Relaxed structures: In2GaAsP2

In In2GaAsP2, a fraction x of the In atoms was replaced by Al. Every composition used one cell of 12 atoms with 4 of these sites, and the atoms and the lattice relaxed.

In2GaAsP2 (I-4m2), relaxed in SOGGA (VASP):
{"group": "I-4m2", "cell": {"a": 4.075, "c": 17.437}, "sites": [["As", "2d", 0, 0.5, 0.75], ["Ga", "2a", 0, 0, 0], ["In", "4e", 0, 0, 0.3414], ["P", "4f", 0, 0.5, 0.0725]]}

AlIn3Ga2As2P4 (C2), relaxed in PBEsol (our DFT code):
{"group": "C2", "cell": {"a": 5.717, "b": 17.259, "c": 5.716, "beta": 90.21}, "sites": [["Al", "2a", 0, 0.6577, 0], ["As", "4c", 0.238, 0.7453, 0.7651], ["Ga", "2a", 0, 0.0015, 0], ["Ga", "2b", 0, 0.5027, 0.5], ["In", "2a", 0, 0.3406, 0], ["In", "2b", 0, 0.1602, 0.5], ["In", "2b", 0, 0.838, 0.5], ["P", "4c", 0.2402, 0.577, 0.2394], ["P", "4c", 0.2491, 0.9273, 0.2543]]}

AlIn3Ga2As2P4 (C2), relaxed in r2SCAN (our DFT code):
{"group": "C2", "cell": {"a": 5.735, "b": 17.318, "c": 5.734, "beta": 90.21}, "sites": [["Al", "2a", 0, 0.658, 0], ["As", "4c", 0.2377, 0.7451, 0.765], ["Ga", "2a", 0, 0.0016, 0], ["Ga", "2b", 0, 0.5028, 0.5], ["In", "2a", 0, 0.3403, 0], ["In", "2b", 0, 0.1601, 0.5], ["In", "2b", 0, 0.8379, 0.5], ["P", "4c", 0.2395, 0.5772, 0.2388], ["P", "4c", 0.2492, 0.9273, 0.2543]]}

AlInGaAsP2 (C2221), relaxed in PBEsol (our DFT code):
{"group": "C222_1", "cell": {"a": 5.651, "b": 17.006, "c": 5.654}, "sites": [["Al", "4b", 0, 0.0894, 0.25], ["As", "4a", 0.2251, 0, 0.5], ["Ga", "4b", 0, 0.2486, 0.75], ["In", "4b", 0, 0.4109, 0.25], ["P", "8c", 0.2399, 0.173, 0.015]]}

AlInGaAsP2 (C2221), relaxed in r2SCAN (our DFT code):
{"group": "C222_1", "cell": {"a": 5.67, "b": 17.039, "c": 5.669}, "sites": [["Al", "4b", 0, 0.4109, 0.25], ["As", "4a", 0.225, 0.5, 0], ["Ga", "4b", 0, 0.2513, 0.75], ["In", "4b", 0, 0.0891, 0.25], ["P", "8c", 0.2392, 0.3271, 0.4844]]}

AlInGaAsP2 (C2221), relaxed in LDA (GPAW):
{"group": "C222_1", "cell": {"a": 5.616, "b": 16.894, "c": 5.621}, "sites": [["Al", "4b", 0, 0.4111, 0.25], ["As", "4a", 0.2266, 0.5, 0], ["Ga", "4b", 0, 0.2514, 0.75], ["In", "4b", 0, 0.0889, 0.25], ["P", "8c", 0.2403, 0.3278, 0.4855]]}

AlInGaAsP2 (C2221), relaxed in SOGGA (VASP):
{"group": "C222_1", "cell": {"a": 5.633, "b": 16.961, "c": 5.636}, "sites": [["Al", "4b", 0, 0.0896, 0.25], ["As", "4a", 0.2254, 0, 0.5], ["Ga", "4b", 0, 0.2484, 0.75], ["In", "4b", 0, 0.4106, 0.25], ["P", "8c", 0.2402, 0.1733, 0.0149]]}

Al3InGa2As2P4 (C2), relaxed in PBEsol (our DFT code):
{"group": "C2", "cell": {"a": 5.588, "b": 16.804, "c": 5.588, "beta": 90.13}, "sites": [["Al", "2a", 0, 0.3384, 0], ["Al", "2a", 0, 0.66, 0], ["Al", "2b", 0, 0.1617, 0.5], ["As", "4c", 0.2374, 0.2454, 0.2358], ["Ga", "2a", 0, 0.0028, 0], ["Ga", "2b", 0, 0.5011, 0.5], ["In", "2b", 0, 0.8363, 0.5], ["P", "4c", 0.2402, 0.423, 0.7612], ["P", "4c", 0.2498, 0.5813, 0.2542]]}

Al3InGa2As2P4 (C2), relaxed in r2SCAN (our DFT code):
{"group": "C2", "cell": {"a": 5.601, "b": 16.834, "c": 5.601, "beta": 90.13}, "sites": [["Al", "2a", 0, 0.338, 0], ["Al", "2a", 0, 0.6603, 0], ["Al", "2b", 0, 0.1618, 0.5], ["As", "4c", 0.2375, 0.2453, 0.2361], ["Ga", "2a", 0, 0.0028, 0], ["Ga", "2b", 0, 0.5012, 0.5], ["In", "2b", 0, 0.8364, 0.5], ["P", "4c", 0.2394, 0.4229, 0.7618], ["P", "4c", 0.2499, 0.5816, 0.2542]]}

Al2GaAsP2 (I-4m2), relaxed in HSE06 (our DFT code):
{"group": "I-4m2", "cell": {"a": 3.917, "c": 16.633}, "sites": [["Al", "4e", 0, 0, 0.3372], ["As", "2d", 0, 0.5, 0.75], ["Ga", "2a", 0, 0, 0], ["P", "4f", 0, 0.5, 0.0817]]}

Al2GaAsP2 (I-4m2), relaxed in SOGGA (VASP):
{"group": "I-4m2", "cell": {"a": 3.898, "c": 16.559}, "sites": [["Al", "4e", 0, 0, 0.3377], ["As", "2d", 0, 0.5, 0.75], ["Ga", "2a", 0, 0, 0], ["P", "4f", 0, 0.5, 0.081]]}
